Relaxed structures: Cu3AlS4

In Cu3AlS4, one S atom in 16 was replaced by P, Cl or Te. All runs used one cell of 32 atoms, in which the atoms and the lattice relaxed.

Cu3AlS4 (I-42m), relaxed in HSE06:
{"group": "I-42m", "cell": {"a": 5.225, "c": 10.638}, "sites": [["Al", "2b", 0, 0, 0.5], ["Cu", "2a", 0, 0, 0], ["Cu", "4d", 0, 0.5, 0.25], ["S", "8i", 0.2487, 0.2487, 0.6239]]}

Cu3AlS4 (I-42m), relaxed in HSEsol:
{"group": "I-42m", "cell": {"a": 5.155, "c": 10.559}, "sites": [["Al", "2b", 0, 0, 0.5], ["Cu", "2a", 0, 0, 0], ["Cu", "4d", 0, 0.5, 0.25], ["S", "8i", 0.2494, 0.2494, 0.1249]]}

P substituting for S in Cu3AlS4 (I-42m), 1 in 16, relaxed in r2SCAN:
32
Lattice="5.2408 -5.2408 -0.0328 -5.1905 -5.1905 0 0.0585 -5.249 -10.5529" pbc="T T T"
Cu 5.279 -10.47 -10.561
Al -2.533 -7.848 -10.536
S -1.239 -11.727 -9.266
S 1.346 -9.142 -9.266
S -3.853 -9.121 -9.215
S -1.26 -6.528 -9.215
Cu 0.075 -13.042 -7.949
Cu 2.661 -10.456 -7.949
Cu -2.541 -10.434 -7.918
Cu 0.053 -7.84 -7.918
S 1.367 -11.748 -6.617
S -1.237 -9.144 -6.584
S 3.957 -9.148 -6.641
S 1.344 -6.535 -6.605
Al 0.075 -10.456 -5.28
Cu -2.554 -7.827 -5.297
Cu 2.654 -7.845 -5.311
Al 0.033 -5.223 -5.307
S 1.382 -9.149 -3.967
S 3.959 -6.572 -3.967
S -1.242 -6.535 -3.975
S 1.344 -3.948 -3.975
Cu 0.058 -7.847 -2.667
Cu 2.657 -5.249 -2.667
Cu -2.542 -5.241 -2.646
Cu 0.051 -2.649 -2.646
S 1.357 -6.547 -1.355
P -1.221 -3.969 -1.359
S -1.266 -9.115 -1.337
S -3.897 -6.484 -1.313
Al -2.574 -7.807 -0.031
Cu 0.048 -5.239 -0.034

P substituting for S in Cu3AlS4 (I-42m), 1 in 16, relaxed in PBEsol:
32
Lattice="5.1988 -5.1988 -0.0317 -5.1489 -5.1489 0 0.0571 -5.2059 -10.4942" pbc="T T T"
Cu 5.237 -10.386 -10.499
Al -2.506 -7.792 -10.485
S -1.221 -11.621 -9.198
S -3.834 -9.055 -9.153
S 1.323 -9.076 -9.198
S -1.242 -6.463 -9.153
Cu 0.074 -12.935 -7.905
Cu 2.638 -10.371 -7.905
Cu -2.523 -10.347 -7.874
Cu 0.049 -7.775 -7.874
S 1.366 -11.664 -6.59
S -1.243 -9.055 -6.558
S 3.911 -9.06 -6.614
S 1.344 -6.493 -6.578
Al 0.072 -10.369 -5.251
Cu -2.538 -7.76 -5.266
Cu 2.631 -7.78 -5.281
Al 0.03 -5.179 -5.278
S 1.382 -9.062 -3.934
S -1.242 -6.496 -3.94
S 3.913 -6.531 -3.934
S 1.347 -3.906 -3.94
Cu 0.059 -7.786 -2.651
Cu 2.637 -5.207 -2.651
Cu -2.534 -5.209 -2.639
Cu 0.061 -2.615 -2.639
S 1.334 -6.483 -1.356
P -1.195 -3.954 -1.369
S -1.242 -9.055 -1.338
S -3.879 -6.419 -1.308
Al -2.552 -7.746 -0.029
Cu 0.057 -5.206 -0.024

P substituting for S in Cu3AlS4 (I-42m), 1 in 16, relaxed in HSE06:
32
Lattice="5.2929 -5.2929 -0.0582 -5.1843 -5.1843 0 0.1133 -5.2976 -10.6235" pbc="T T T"
Cu 5.37 -10.554 -10.651
Al -2.456 -7.912 -10.597
S -1.182 -11.772 -9.369
S 1.403 -9.187 -9.369
S -3.787 -9.153 -9.281
S -1.216 -6.582 -9.281
Cu 0.18 -13.095 -8.044
Cu -2.472 -10.48 -7.964
Cu 2.727 -10.549 -8.044
Cu 0.111 -7.897 -7.964
S 1.428 -11.796 -6.653
S 4.033 -9.217 -6.73
S -1.182 -9.186 -6.589
S 1.381 -6.565 -6.647
Cu 2.725 -7.909 -5.386
Al 0.06 -5.244 -5.378
Al 0.142 -10.511 -5.308
Cu -2.522 -7.847 -5.321
S 1.454 -9.207 -4.009
S 4.022 -6.638 -4.009
S -1.178 -6.545 -4.018
S 1.361 -4.006 -4.018
Cu 0.107 -7.895 -2.708
Cu -2.52 -5.287 -2.684
Cu 2.711 -5.291 -2.708
Cu 0.103 -2.665 -2.684
S 1.444 -6.628 -1.383
P -1.168 -4.017 -1.363
S -1.233 -9.136 -1.344
S -3.875 -6.494 -1.305
Al -2.546 -7.822 -0.051
Cu 0.127 -5.311 -0.048

Cl substituting for S in Cu3AlS4 (I-42m), 1 in 16, relaxed in r2SCAN:
32
Lattice="5.2345 -5.2345 0.014 -5.2391 -5.2391 0 -0.0165 -5.2226 -10.5795" pbc="T T T"
Cu 5.204 -10.443 -10.558
Al 2.608 -7.847 -10.551
Al 2.546 -13.025 -10.511
Cu 0.182 -10.661 -10.362
S -1.346 -11.79 -9.213
S -3.953 -9.15 -9.248
S 1.312 -9.132 -9.213
S -1.328 -6.525 -9.248
Cu -0.02 -13.088 -7.9
Cu -2.649 -10.454 -7.923
Cu 2.61 -10.458 -7.9
Cu -0.024 -7.829 -7.923
S 1.294 -11.772 -6.595
S 3.925 -9.164 -6.571
S -1.333 -9.146 -6.638
S 1.296 -6.535 -6.606
Al -0.031 -10.447 -5.316
Cu -2.632 -7.846 -5.3
Cu 2.609 -7.848 -5.297
Al -0.004 -5.235 -5.281
S 1.272 -9.142 -3.992
S -1.298 -6.561 -3.976
S 3.903 -6.511 -3.992
S 1.322 -3.941 -3.976
Cu -2.837 -5.429 -2.851
Cu 0.19 -2.402 -2.851
Cu -0.023 -7.868 -2.626
Cu 2.629 -5.216 -2.626
S -1.314 -9.164 -1.303
S -3.924 -6.554 -1.264
S 1.314 -6.553 -1.334
Cl -1.394 -3.845 -1.245

Cl substituting for S in Cu3AlS4 (I-42m), 1 in 16, relaxed in PBEsol:
32
Lattice="5.187 -5.187 0.0097 -5.1953 -5.1953 0 -0.0139 -5.1814 -10.5198" pbc="T T T"
Cu 5.16 -10.356 -10.503
Al 2.59 -7.785 -10.492
Al 2.515 -12.906 -10.449
Cu 0.151 -10.541 -10.349
S -1.319 -11.677 -9.156
S -3.931 -9.091 -9.183
S 1.287 -9.071 -9.156
S -1.3 -6.46 -9.183
Cu -0.019 -12.974 -7.862
Cu -2.622 -10.37 -7.881
Cu 2.583 -10.371 -7.862
Cu -0.021 -7.769 -7.881
S 1.296 -11.686 -6.571
S -1.332 -9.059 -6.607
S 3.877 -9.073 -6.556
S 1.299 -6.494 -6.586
Al -0.027 -10.363 -5.282
Cu -2.608 -7.783 -5.266
Cu 2.586 -7.782 -5.27
Al -0.002 -5.193 -5.257
S 1.276 -9.05 -3.959
S 3.855 -6.471 -3.959
S -1.299 -6.516 -3.946
S 1.321 -3.896 -3.946
Cu -2.788 -5.36 -2.808
Cu 0.165 -2.407 -2.808
Cu -0.025 -7.801 -2.617
Cu 2.606 -5.171 -2.617
S -1.292 -9.099 -1.313
S -3.904 -6.487 -1.267
S 1.287 -6.482 -1.35
Cl -1.365 -3.83 -1.251

Cl substituting for S in Cu3AlS4 (I-42m), 1 in 16, relaxed in HSE06:
32
Lattice="5.2517 -5.2517 0.0428 -5.2822 -5.2822 0 -0.0586 -5.2236 -10.6233" pbc="T T T"
Cu 5.182 -10.464 -10.578
Al 2.579 -7.861 -10.573
Al 2.496 -13.06 -10.534
Cu 0.123 -10.687 -10.349
S -4.013 -9.181 -9.307
S -1.383 -6.551 -9.307
S -1.418 -11.856 -9.236
S 1.291 -9.147 -9.236
Cu -0.083 -13.156 -7.904
Cu -2.721 -10.49 -7.941
Cu 2.591 -10.481 -7.904
Cu -0.075 -7.844 -7.941
S -1.373 -9.192 -6.66
S 1.254 -11.818 -6.6
S 1.262 -6.544 -6.612
S 3.921 -9.204 -6.539
Al -0.074 -10.49 -5.338
Cu -2.686 -7.878 -5.315
Cu 2.585 -7.867 -5.295
Al -0.029 -5.254 -5.279
S 1.232 -9.191 -4.014
S -1.326 -6.593 -3.991
S 3.909 -6.514 -4.014
S 1.311 -3.957 -3.991
Cu -2.896 -5.458 -2.868
Cu 0.176 -2.386 -2.868
Cu -0.046 -7.901 -2.609
Cu 2.619 -5.236 -2.609
S -1.347 -9.217 -1.282
S -3.941 -6.624 -1.258
S 1.301 -6.583 -1.297
Cl -1.431 -3.851 -1.244

Te substituting for S in Cu3AlS4 (I-42m), 1 in 16, relaxed in r2SCAN:
32
Lattice="5.2794 -5.2794 -0.0111 -5.2246 -5.2246 0 0.0387 -5.2633 -10.6338" pbc="T T T"
Cu 5.289 -10.514 -10.621
Al 2.698 -7.922 -10.628
Al 2.601 -13.05 -10.495
Cu 0.217 -10.666 -10.484
S -1.264 -11.836 -9.271
S 1.387 -9.185 -9.271
S -3.928 -9.171 -9.248
S -1.278 -6.522 -9.248
Cu -2.584 -10.502 -7.978
Cu 0.053 -7.865 -7.978
Cu 0.052 -13.135 -7.938
Cu 2.686 -10.501 -7.938
S -1.272 -9.178 -6.687
S 1.353 -11.803 -6.65
S 3.984 -9.208 -6.614
S 1.349 -6.573 -6.643
Al 0.03 -10.48 -5.366
Cu -2.583 -7.866 -5.382
Cu 2.659 -7.884 -5.326
Al 0.039 -5.263 -5.337
S 1.335 -9.2 -4.028
S -1.246 -6.61 -4.039
S 3.975 -6.56 -4.028
S 1.386 -3.978 -4.039
Cu -2.754 -5.436 -2.836
Cu 0.211 -2.471 -2.836
Cu 0.042 -7.897 -2.671
Cu 2.672 -5.267 -2.671
S 1.37 -6.595 -1.354
Te -1.222 -4.003 -1.402
S -1.27 -9.179 -1.329
S -3.912 -6.537 -1.263

Te substituting for S in Cu3AlS4 (I-42m), 1 in 16, relaxed in PBEsol:
32
Lattice="5.2351 -5.2351 -0.01 -5.1774 -5.1774 0 0.039 -5.2164 -10.5777" pbc="T T T"
Cu 5.244 -10.421 -10.561
Al 2.679 -7.856 -10.57
Al 2.58 -12.934 -10.437
Cu 0.228 -10.583 -10.433
S -1.239 -11.718 -9.209
S -3.904 -9.103 -9.186
S 1.364 -9.116 -9.209
S -1.251 -6.451 -9.186
Cu 0.056 -13.018 -7.898
Cu -2.559 -10.408 -7.937
Cu 2.663 -10.411 -7.898
Cu 0.054 -7.796 -7.937
S -1.273 -9.082 -6.66
S 1.357 -11.712 -6.623
S 3.936 -9.114 -6.589
S 1.351 -6.528 -6.617
Al 0.032 -10.387 -5.336
Cu -2.563 -7.792 -5.35
Cu 2.636 -7.813 -5.295
Al 0.037 -5.215 -5.311
S 1.339 -9.106 -3.993
S -1.242 -6.566 -4.004
S 3.929 -6.516 -3.993
S 1.388 -3.935 -4.004
Cu -2.741 -5.398 -2.827
Cu 0.22 -2.437 -2.827
Cu 0.044 -7.83 -2.658
Cu 2.653 -5.222 -2.658
S 1.352 -6.529 -1.367
Te -1.2 -3.977 -1.409
S -1.242 -9.112 -1.333
S -3.89 -6.465 -1.252

Te substituting for S in Cu3AlS4 (I-42m), 1 in 16, relaxed in HSE06:
32
Lattice="5.3345 -5.3345 -0.0118 -5.2132 -5.2132 0 0.0728 -5.286 -10.6863" pbc="T T T"
Cu 5.364 -10.577 -10.677
Al 2.713 -13.14 -10.544
Cu 0.322 -10.748 -10.537
S -1.218 -11.861 -9.339
S -3.87 -9.182 -9.297
S 1.434 -9.208 -9.339
S -1.245 -6.557 -9.297
Cu 0.145 -13.172 -8.003
Cu 2.745 -10.572 -8.003
Cu -2.522 -10.524 -7.999
Cu 0.097 -7.904 -7.999
S 1.4 -11.827 -6.661
S 4.05 -9.263 -6.667
S -1.235 -9.192 -6.657
S 1.381 -6.594 -6.656
Al 0.086 -10.512 -5.37
Cu -2.573 -7.853 -5.381
Cu 2.72 -7.934 -5.367
Al 0.054 -5.267 -5.397
S -1.18 -6.606 -4.062
S 1.393 -4.033 -4.062
S 1.408 -9.253 -4.044
S 4.04 -6.621 -4.044
Cu -2.736 -5.474 -2.864
Cu 0.261 -2.477 -2.864
Cu 0.098 -7.927 -2.695
Cu 2.714 -5.311 -2.695
S 1.458 -6.671 -1.354
Te -1.157 -4.056 -1.411
S -1.228 -9.199 -1.33
S -3.883 -6.544 -1.249
Al 2.689 -2.689 -0.007

Te substituting for S in Cu3AlS4 (I-42m), 1 in 16, relaxed in HSEsol:
32
Lattice="5.2682 -5.2682 -0.0089 -5.1438 -5.1438 0 0.0713 -5.2151 -10.5938" pbc="T T T"
Cu 5.298 -10.442 -10.581
Al 2.73 -7.874 -10.593
Al 2.682 -12.969 -10.45
Cu 0.321 -10.609 -10.455
S -1.189 -11.694 -9.243
S -3.829 -9.07 -9.205
S 1.406 -9.099 -9.243
S -1.218 -6.459 -9.205
Cu 0.146 -12.999 -7.934
Cu -2.487 -10.383 -7.932
Cu 2.712 -10.433 -7.934
Cu 0.095 -7.801 -7.932
S 1.394 -11.681 -6.61
S -1.23 -9.058 -6.607
S 3.99 -9.134 -6.616
S 1.377 -6.521 -6.606
Al 0.054 -5.198 -5.352
Al 0.084 -10.372 -5.323
Cu 2.687 -7.83 -5.316
Cu -2.546 -7.741 -5.335
S 1.404 -9.126 -3.995
S -1.169 -6.533 -4.016
S 3.982 -6.547 -3.995
S 1.389 -3.975 -4.016
Cu -2.708 -5.411 -2.84
Cu 0.267 -2.436 -2.84
Cu 0.1 -7.827 -2.672
Cu 2.684 -5.244 -2.672
S 1.434 -6.578 -1.352
Te -1.136 -4.007 -1.415
S -1.197 -9.09 -1.323
S -3.839 -6.448 -1.233
